Relaxed structures: YFeF6

Films of YFeF6 were cut with (001) or (110) faces. Each has the bulk's composition, and bare surfaces. The in-plane lattice was held at the bulk's, and all atoms relaxed.

YFeF6 (Fm-3m), spin-polarized, relaxed in r2SCAN:
{"group": "Fm-3m", "cell": {"a": 8.209}, "sites": [["F", "24e", 0, 0, 0.2647], ["Fe", "4b", 0, 0, 0.5], ["Y", "4a", 0, 0, 0]]}

YFeF6 (Fm-3m), spin-polarized, relaxed in r2SCAN+rVV10:
{"group": "Fm-3m", "cell": {"a": 8.191}, "sites": [["F", "24e", 0, 0, 0.2646], ["Fe", "4b", 0, 0, 0.5], ["Y", "4a", 0, 0, 0]]}

The (001) surface of YFeF6 (Fm-3m), 8.2 Å film, spin-polarized, relaxed in r2SCAN:
16
Lattice="5.805 0 0 0 5.805 0 0 0 20.9649" pbc="T T F"
F 0 0 6.383
Fe 0 0 8.156
F 1.397 1.397 8.35
F 4.408 1.397 8.35
F 1.397 4.408 8.35
F 4.408 4.408 8.35
Y 2.903 2.903 8.679
F 0 0 10.21
F 2.903 2.903 10.755
Y 0 0 12.286
F 1.506 1.506 12.615
F 4.299 1.506 12.615
F 1.506 4.299 12.615
F 4.299 4.299 12.615
Fe 2.903 2.903 12.809
F 2.903 2.903 14.581

The (001) surface of YFeF6 (Fm-3m), 8.2 Å film, spin-polarized, relaxed in r2SCAN+rVV10:
16
Lattice="5.7918 0 0 0 5.7918 0 0 0 20.9649" pbc="T T F"
F 0 0 6.387
Fe 0 0 8.159
F 1.393 1.393 8.356
F 4.399 1.393 8.356
F 1.393 4.399 8.356
F 4.399 4.399 8.356
Y 2.896 2.896 8.684
F 0 0 10.208
F 2.896 2.896 10.757
Y 0 0 12.281
F 1.503 1.503 12.608
F 4.289 1.503 12.608
F 1.503 4.289 12.608
F 4.289 4.289 12.608
Fe 2.896 2.896 12.806
F 2.896 2.896 14.578

The (110) surface of YFeF6 (Fm-3m), 8.7 Å film, spin-polarized, relaxed in r2SCAN:
24
Lattice="5.805 0 0 0 8.2095 0 0 0 21.529" pbc="T T F"
F 1.521 0 6.575
F 4.284 0 6.575
F 2.903 2.091 7.588
F 2.903 6.119 7.588
Fe 2.903 0 7.704
Y 2.903 4.105 8.001
F 1.58 0 9.255
F 4.225 0 9.255
F 1.351 4.105 9.353
F 4.454 4.105 9.353
Y 0 0 10.765
F 0 2.215 10.765
Fe 0 4.105 10.765
F 0 5.995 10.765
F 1.351 4.105 12.176
F 4.454 4.105 12.176
F 1.58 0 12.274
F 4.225 0 12.274
Y 2.903 4.105 13.528
Fe 2.903 0 13.825
F 2.903 2.091 13.941
F 2.903 6.119 13.941
F 1.521 0 14.954
F 4.284 0 14.954

The (110) surface of YFeF6 (Fm-3m), 8.7 Å film, spin-polarized, relaxed in PBEsol:
24
Lattice="5.794 0 0 0 8.1939 0 0 0 21.529" pbc="T T F"
F 1.532 0 6.589
F 4.262 0 6.589
F 2.897 2.103 7.527
F 2.897 6.091 7.527
Fe 2.897 0 7.721
Y 2.897 4.097 8.011
F 1.578 0 9.249
F 4.216 0 9.249
F 1.35 4.097 9.331
F 4.444 4.097 9.331
Y 0 0 10.765
F 0 2.189 10.765
Fe 0 4.097 10.765
F 0 6.005 10.765
F 1.35 4.097 12.198
F 4.444 4.097 12.198
F 1.578 0 12.28
F 4.216 0 12.28
Y 2.897 4.097 13.518
Fe 2.897 0 13.808
F 2.897 2.103 14.002
F 2.897 6.091 14.002
F 1.532 0 14.94
F 4.262 0 14.94

The (110) surface of YFeF6 (Fm-3m), 8.7 Å film, spin-polarized, relaxed in r2SCAN+rVV10:
24
Lattice="5.7918 0 0 0 8.1909 0 0 0 21.529" pbc="T T F"
F 1.513 0 6.584
F 4.279 0 6.584
F 2.896 2.08 7.603
F 2.896 6.111 7.603
Fe 2.896 0 7.712
Y 2.896 4.095 8.002
F 1.578 0 9.259
F 4.214 0 9.259
F 1.349 4.095 9.354
F 4.443 4.095 9.354
Y 0 0 10.765
F 0 2.208 10.765
Fe 0 4.095 10.765
F 0 5.983 10.765
F 1.349 4.095 12.175
F 4.443 4.095 12.175
F 1.578 0 12.27
F 4.214 0 12.27
Y 2.896 4.095 13.527
Fe 2.896 0 13.817
F 2.896 2.08 13.926
F 2.896 6.111 13.926
F 1.513 0 14.945
F 4.279 0 14.945
